Relaxed structures: Y2Sc3GaN6

One point defect at a time was put into Y2Sc3GaN6: Sc vacancy (site 1 of 2); Sc vacancy (site 2 of 2); O interstitial. The perfect cell has 36 atoms. Its lattice was held, and the atoms relaxed.

A neutral Sc vacancy (site 1 of 2) in Y2Sc3GaN6 (C2/m), 36-atom cell, spin-polarized, relaxed in r2SCAN:
{"group": "P-1", "cell": {"a": 7.289, "b": 7.294, "c": 9.228, "alpha": 89.83, "beta": 71.72, "gamma": 72.24}, "sites": [["Ga", "1d", 0.5, 0, 0], ["Ga", "2i", 0.1648, 0.029, 0.3582], ["N", "2i", 0.0561, 0.3246, 0.8554], ["N", "2i", 0.0643, 0.3307, 0.3677], ["N", "2i", 0.1133, 0.0172, 0.5948], ["N", "2i", 0.1631, 0.9911, 0.0655], ["N", "2i", 0.2751, 0.6502, 0.2985], ["N", "2i", 0.2822, 0.6807, 0.8057], ["N", "2i", 0.3724, 0.3488, 0.5255], ["N", "2i", 0.3945, 0.3429, 0.0291], ["N", "2i", 0.4594, 0.0122, 0.2256], ["Sc", "2i", 0.0571, 0.3319, 0.6114], ["Sc", "2i", 0.1524, 0.0031, 0.8343], ["Sc", "2i", 0.2816, 0.6723, 0.0547], ["Sc", "2i", 0.389, 0.3262, 0.2804], ["Y", "2i", 0.0652, 0.3246, 0.1117], ["Y", "2i", 0.2762, 0.6836, 0.5522], ["Y", "2i", 0.4005, 0.3178, 0.7725]]}

A neutral Sc vacancy (site 1 of 2) in Y2Sc3GaN6 (C2/m), 36-atom cell, spin-polarized, relaxed in PBEsol (doubtful):
{"group": "P-1", "cell": {"a": 7.236, "b": 7.257, "c": 9.164, "alpha": 89.74, "beta": 71.77, "gamma": 72.13}, "sites": [["Ga", "1d", 0.5, 0, 0], ["Ga", "2i", 0.1667, 0.0238, 0.3541], ["N", "2i", 0.0556, 0.3249, 0.856], ["N", "2i", 0.0644, 0.3324, 0.3674], ["N", "2i", 0.1161, 0.0166, 0.5952], ["N", "2i", 0.1616, 0.9907, 0.0686], ["N", "2i", 0.2754, 0.6516, 0.2983], ["N", "2i", 0.2821, 0.6802, 0.8066], ["N", "2i", 0.372, 0.3491, 0.5259], ["N", "2i", 0.3936, 0.3451, 0.0296], ["N", "2i", 0.4667, 0.0123, 0.2244], ["Sc", "2i", 0.0585, 0.3312, 0.6103], ["Sc", "2i", 0.1569, 0.0027, 0.8336], ["Sc", "2i", 0.2806, 0.6716, 0.0554], ["Sc", "2i", 0.3879, 0.328, 0.2813], ["Y", "2i", 0.0644, 0.3246, 0.1124], ["Y", "2i", 0.2762, 0.684, 0.5518], ["Y", "2i", 0.3999, 0.3189, 0.7727]]}

A neutral Sc vacancy (site 2 of 2) in Y2Sc3GaN6 (C2/m), 36-atom cell, relaxed in r2SCAN:
35
Lattice="1.5134 3.2673 -6.3371 -7.109 -1.6336 0.0188 -1.5134 6.5346 6.3371" pbc="T T T"
Sc -0.843 3.262 -5.192
N 1.017 3.194 -4.376
Y -3.85 1.608 -4.193
N -1.403 4.912 -3.768
N -1.442 1.599 -3.686
Sc -6.351 0.054 -2.954
Sc -6.327 3.191 -2.986
N -4.173 3.448 -2.731
Y -1.853 6.517 -2.06
Y -1.961 3.236 -2.039
N 0.291 3.39 -1.486
N -6.686 4.884 -1.53
Sc -4.498 4.884 -1.093
N -2.393 4.908 -0.479
N -2.321 8.168 -0.415
N -1.87 1.606 -0.316
Ga -6.942 6.375 -0.151
Ga -7.087 0.4 0.012
Ga -6.951 3.304 -0.001
N -5.24 -0.162 0.429
N -4.943 6.543 0.424
N -4.871 3.397 0.466
Sc -2.543 3.274 1.055
Sc -2.545 6.558 1.06
N -0.41 6.49 1.389
N -0.393 3.418 1.473
Y -5.212 1.619 1.892
Y -5.277 4.908 2.066
N -2.905 4.885 2.581
Sc -0.738 4.883 3.081
N -5.699 3.252 3.7
N -5.709 6.365 3.693
Y -3.359 6.527 4.351
N -8.187 4.682 4.7
Sc -6.106 4.914 5.315

A neutral Sc vacancy (site 2 of 2) in Y2Sc3GaN6 (C2/m), 36-atom cell, relaxed in PBEsol (doubtful: it relaxed to a cell whose proportions differ from the given one's by over 8%):
35
Lattice="1.5111 3.2464 -6.2883 -7.0729 -1.6232 0.0247 -1.5111 6.4929 6.2883" pbc="T T T"
Sc -0.872 3.241 -5.159
N 1.018 3.174 -4.385
Y -3.819 1.599 -4.153
N -1.435 1.591 -3.658
N -1.393 4.879 -3.735
Sc -6.316 0.037 -2.95
Sc -6.294 3.173 -2.975
N -4.146 3.425 -2.705
Y -1.941 3.217 -2.02
Y -1.835 6.477 -2.04
N 0.306 3.353 -1.494
N -6.647 4.862 -1.516
Sc -4.474 4.858 -1.079
N -2.363 4.877 -0.468
N -2.314 8.115 -0.413
N -1.884 1.596 -0.315
Ga -6.934 6.364 -0.103
Ga -7.041 0.346 0.007
Ga -6.952 3.277 -0.001
N -5.16 -0.159 0.437
N -4.89 6.502 0.433
N -4.83 3.377 0.467
Sc -2.539 3.247 1.052
Sc -2.554 6.513 1.06
N -0.42 6.467 1.408
N -0.398 3.385 1.476
Y -5.198 1.614 1.883
Y -5.254 4.871 2.054
N -2.894 4.855 2.569
Sc -0.74 4.852 3.07
N -5.673 3.233 3.682
N -5.678 6.328 3.664
Y -3.345 6.487 4.314
N -8.147 4.685 4.681
Sc -6.061 4.878 5.273

A neutral O interstitial in Y2Sc3GaN6 (C2/m), 36-atom cell, relaxed in r2SCAN:
37
Lattice="1.5134 3.2673 -6.3371 -7.109 -1.6336 0.0188 -1.5134 6.5346 6.3371" pbc="T T T"
Sc -1.009 3.278 -5.326
N 1.128 3.05 -5.018
Y -3.77 1.625 -4.283
N -1.437 1.659 -3.821
N -1.446 4.912 -3.785
Sc 0.71 5.02 -3.175
N -4.234 3.3 -2.65
Y -1.812 3.247 -2.059
Y -1.867 6.522 -2.084
N 0.442 3.327 -1.966
N -6.704 5.016 -1.586
Sc -4.787 1.674 -1.156
Sc -4.577 4.903 -1.078
O -2.716 1.388 -0.718
N -2.23 4.917 -0.451
N -2.325 8.179 -0.507
Ga -6.903 -0.494 -0.084
N -1.518 2.005 -0.074
Ga -0.012 7.973 0.012
Ga -0.239 4.901 0.251
N -5.047 -0.019 0.36
N -4.89 3.266 0.388
N -4.851 6.519 0.405
Sc -2.651 6.575 0.996
Sc -2.608 3.333 1.097
N -0.455 6.539 1.418
N -0.465 3.501 1.676
Y -5.328 1.632 2.013
Y -5.296 4.888 2.021
N -2.969 4.937 2.573
Sc -0.762 8.199 3.068
Sc -0.769 4.936 3.205
N -5.696 3.286 3.722
N -5.733 6.518 3.66
Y -3.347 6.487 4.171
N -8.186 4.94 4.646
Sc -6.03 4.891 5.209

A neutral O interstitial in Y2Sc3GaN6 (C2/m), 36-atom cell, relaxed in PBEsol (doubtful: it relaxed to a cell whose proportions differ from the given one's by over 8%):
37
Lattice="1.5111 3.2464 -6.2883 -7.0729 -1.6232 0.0247 -1.5111 6.4929 6.2883" pbc="T T T"
Sc -1.032 3.261 -5.283
N 1.113 3.073 -4.929
Y -3.746 1.611 -4.248
N -1.425 1.644 -3.782
N -1.447 4.874 -3.747
Sc 0.708 4.96 -3.186
N -4.213 3.27 -2.626
Y -1.852 6.475 -2.07
Y -1.815 3.227 -2.043
N 0.431 3.297 -1.909
N -6.669 4.948 -1.571
Sc -4.746 1.659 -1.146
Sc -4.541 4.87 -1.073
O -2.687 1.396 -0.716
N -2.259 4.886 -0.455
N -2.303 8.128 -0.496
Ga -6.85 -0.444 -0.072
N -1.519 2.002 -0.048
Ga -0.015 7.955 -0.005
Ga -0.191 4.871 0.187
N -4.971 -0.017 0.371
N -4.865 3.246 0.391
N -4.831 6.482 0.406
Sc -2.634 6.526 0.991
Sc -2.619 3.323 1.085
N -0.459 6.498 1.416
N -0.462 3.462 1.645
Y -5.306 1.621 2.006
Y -5.281 4.86 2.008
N -2.953 4.904 2.556
Sc -0.767 8.148 3.041
Sc -0.77 4.892 3.162
N -5.709 6.476 3.645
N -5.672 3.263 3.694
Y -3.328 6.443 4.143
N -8.146 4.884 4.64
Sc -5.998 4.854 5.173
